Relaxed structures: Ga2Al3As3Sb2

Biaxial strain was applied to Ga2Al3As3Sb2 in the (11-20) plane. Positive strain is tensile. Indices refer to the conventional cell of the ordered crystal (R3m). The atoms and the rest of the lattice relaxed, so that the only stress is the imposed one.

Ga2Al3As3Sb2 (R3m), +1% biaxial strain in the (11-20) plane, relaxed in PBEsol (VASP):
10
Lattice="0 0 -4.1243 0.5077 -3.596 2.0621 -16.8094 -3.5964 -2.062" pbc="T T T"
Al -13.24 -4.332 -4.124
Sb -10.598 -3.927 -4.125
Al -9.401 -4.999 -2.063
As -6.955 -4.639 -2.062
Ga 0.255 -3.639 -2.061
Sb -14.426 -3.259 -2.062
Ga -6.522 -2.142 -2.062
As -4.066 -1.792 -2.062
Al -3.138 -2.893 0
As -0.683 -2.541 0.001

Ga2Al3As3Sb2 (R3m), +2% biaxial strain in the (11-20) plane, relaxed in PBEsol (VASP):
10
Lattice="0 0 -4.1012 0.5128 -3.6316 2.0506 -16.9758 -3.632 -2.0504" pbc="T T T"
Al -13.366 -4.383 -4.101
Sb -10.705 -3.958 -4.101
Al -9.489 -5.053 -2.051
As -7.029 -4.68 -2.05
Ga 0.26 -3.68 -2.05
Sb -14.57 -3.288 -2.051
Ga -6.584 -2.163 -2.05
As -4.113 -1.807 -2.051
Al -3.165 -2.925 0
As -0.694 -2.565 0

Ga2Al3As3Sb2 (R3m), +3% biaxial strain in the (11-20) plane, relaxed in PBEsol (VASP):
{"group": "Cm", "cell": {"a": 7.407, "b": 4.081, "c": 17.66, "beta": 98.04}, "sites": [["Al", "2a", 0.1042, 0.5, 0.7995], ["Al", "2a", 0.1966, 0, 0.5833], ["Al", "2a", 0.4031, 0, 0.2044], ["As", "2a", 0.1441, 0, 0.4401], ["As", "2a", 0.2484, 0.5, 0.25], ["As", "2a", 0.3528, 0, 0.0606], ["Ga", "2a", 0.0068, 0, 0.0146], ["Ga", "2a", 0.298, 0.5, 0.3938], ["Sb", "2a", 0.0444, 0.5, 0.6441], ["Sb", "2a", 0.452, 0.5, 0.8596]]}

Ga2Al3As3Sb2 (R3m), +3% biaxial strain in the (11-20) plane, other dimensions held, relaxed in PBEsol (VASP):
10
Lattice="0.0001 0.0001 -4.1521 0.5178 -3.6673 2.0761 -17.1422 -3.6676 -2.0757" pbc="T T T"
Al -13.499 -4.421 -4.152
Sb -10.805 -4.001 -4.152
Al -9.588 -5.105 -2.076
As -7.104 -4.732 -2.076
Ga 0.265 -3.711 -2.075
Sb -14.703 -3.317 -2.076
Ga -6.65 -2.186 -2.076
As -4.155 -1.826 -2.076
Al -3.196 -2.952 0
As -0.701 -2.589 0.001
